Relaxed structures: WGe2

A uniaxial stress strained WGe2 along [001]. Positive strain is tensile. The atoms and the rest of the lattice relaxed, so that the only stress is the imposed one.

WGe2 (I4/mmm), -1.5% uniaxial strain along [001], relaxed in PBEsol (VASP):
{"group": "I4/mmm", "cell": {"a": 3.316, "c": 8.072}, "sites": [["Ge", "4e", 0, 0, 0.3366], ["W", "2a", 0, 0, 0]]}

WGe2 (I4/mmm), -0.75% uniaxial strain along [001], relaxed in PBEsol (VASP):
{"group": "I4/mmm", "cell": {"a": 3.311, "c": 8.134}, "sites": [["Ge", "4e", 0, 0, 0.3369], ["W", "2a", 0, 0, 0]]}

WGe2 (I4/mmm), +0.75% uniaxial strain along [001], relaxed in PBEsol (VASP):
{"group": "I4/mmm", "cell": {"a": 3.301, "c": 8.256}, "sites": [["Ge", "4e", 0, 0, 0.3374], ["W", "2a", 0, 0, 0]]}

WGe2 (I4/mmm), +1.5% uniaxial strain along [001], relaxed in PBEsol (VASP):
{"group": "I4/mmm", "cell": {"a": 3.296, "c": 8.318}, "sites": [["Ge", "4e", 0, 0, 0.3377], ["W", "2a", 0, 0, 0]]}

WGe2 (I4/mmm), +1.5% uniaxial strain along [001], other dimensions held, relaxed in PBEsol (VASP):
{"group": "I4/mmm", "cell": {"a": 3.306, "c": 8.318}, "sites": [["Ge", "4e", 0, 0, 0.3378], ["W", "2a", 0, 0, 0]]}
